Relaxed structures: InAlS3

One point defect at a time was put into InAlS3: In vacancy; In interstitial. The perfect cell has 30 atoms. Its lattice was held, and the atoms relaxed.

A neutral In vacancy in InAlS3 (P63/mmc), 30-atom cell, spin-polarized, relaxed in r2SCAN (VASP):
29
Lattice="-5.909 0 3.4115 0 0 -6.8231 0 -15.3408 0" pbc="T T T"
Al -1.989 -3.871 -5.668
S -1.942 -1.475 -5.665
Al -3.903 -11.35 -4.557
S 0 -9.051 -4.531
In -1.992 -7.714 -3.485
S -1.979 -3.8 -3.397
In -5.897 -0.016 -3.41
In -1.968 -0.049 -3.417
S -1.958 -11.661 -3.289
S -0.029 -6.216 -2.493
Al -3.96 -3.9 -2.292
S -3.996 -1.482 -2.312
S -3.88 -6.239 -2.245
S -1.968 -14.179 -1.142
S -5.904 -14.015 -1.129
Al -5.893 -11.35 -1.109
Al -1.949 -10.88 -1.131
S -1.875 -8.696 -1.088
S -3.822 -11.661 -0.059
S -0.061 -11.632 -0.041
In -4.01 -7.714 0.009
S -0.032 -4.082 -0.023
S -3.927 -3.8 -0.023
In -3.939 -0.049 -0.003
Al -5.899 -3.871 1.104
S -5.873 -1.475 1.143
S -2.169 -6.216 1.213
S -3.926 -14.015 2.267
S -3.919 -9.051 2.258

A neutral In vacancy in InAlS3 (P63/mmc), 30-atom cell, spin-polarized, relaxed in PBEsol (VASP) (doubtful):
29
Lattice="-5.9052 0 3.4094 0 0 -6.8188 0 -15.2092 0" pbc="T T T"
S -1.955 -1.44 -5.661
Al -3.888 -11.299 -4.553
S 0.001 -8.994 -4.504
In -1.997 -7.612 -3.477
S -1.993 -3.717 -3.4
In -5.896 -0.02 -3.409
In -1.971 -0.043 -3.408
S -1.951 -11.591 -3.265
S -0.034 -6.194 -2.451
S -3.918 -6.235 -2.267
Al -3.966 -3.934 -2.295
Al -0.001 -3.884 -2.319
S -3.987 -1.446 -2.307
S -1.96 -14.009 -1.137
S -5.902 -13.866 -1.129
Al -5.883 -11.299 -1.099
Al -1.938 -10.775 -1.124
S -1.847 -8.59 -1.072
S -3.799 -11.591 -0.065
S -0.057 -11.543 -0.038
In -4.006 -7.612 0.001
S -0.045 -3.964 -0.031
S -3.937 -3.717 -0.034
In -3.932 -0.043 -0.01
S -5.876 -1.44 1.13
S -2.135 -6.194 1.189
Al -2.005 -3.884 1.151
S -3.895 -8.994 2.244
S -3.925 -13.866 2.264

A neutral In interstitial in InAlS3 (P63/mmc), 30-atom cell, spin-polarized, relaxed in r2SCAN (VASP):
{"group": "P-31m", "cell": {"a": 6.823, "c": 15.341}, "sites": [["Al", "6k", 0, 0.3445, 0.2398], ["In", "1a", 0, 0, 0], ["In", "2c", "1/3", "2/3", 0], ["In", "2d", "1/3", "2/3", 0.5], ["In", "2e", 0, 0, 0.4156], ["S", "2e", 0, 0, 0.2505], ["S", "4h", "1/3", "2/3", 0.238], ["S", "6k", 0, 0.3275, 0.0871], ["S", "6k", 0, 0.3787, 0.3993]]}

A neutral In interstitial in InAlS3 (P63/mmc), 30-atom cell, spin-polarized, relaxed in PBEsol (VASP):
{"group": "P31m", "cell": {"a": 6.819, "c": 15.209}, "sites": [["Al", "3c", 0, 0.3444, 0.241], ["Al", "3c", 0, 0.6556, 0.759], ["In", "1a", 0, 0, 0.415], ["In", "1a", 0, 0, 0.5851], ["In", "1a", 0, 0, 0], ["In", "2b", "1/3", "2/3", 0], ["In", "2b", "1/3", "2/3", 0.5], ["S", "1a", 0, 0, 0.2491], ["S", "1a", 0, 0, 0.7509], ["S", "2b", "1/3", "2/3", 0.2366], ["S", "2b", "1/3", "2/3", 0.7633], ["S", "3c", 0, 0.3284, 0.0866], ["S", "3c", 0, 0.3793, 0.3997], ["S", "3c", 0, 0.6208, 0.6003], ["S", "3c", 0, 0.6716, 0.9134]]}
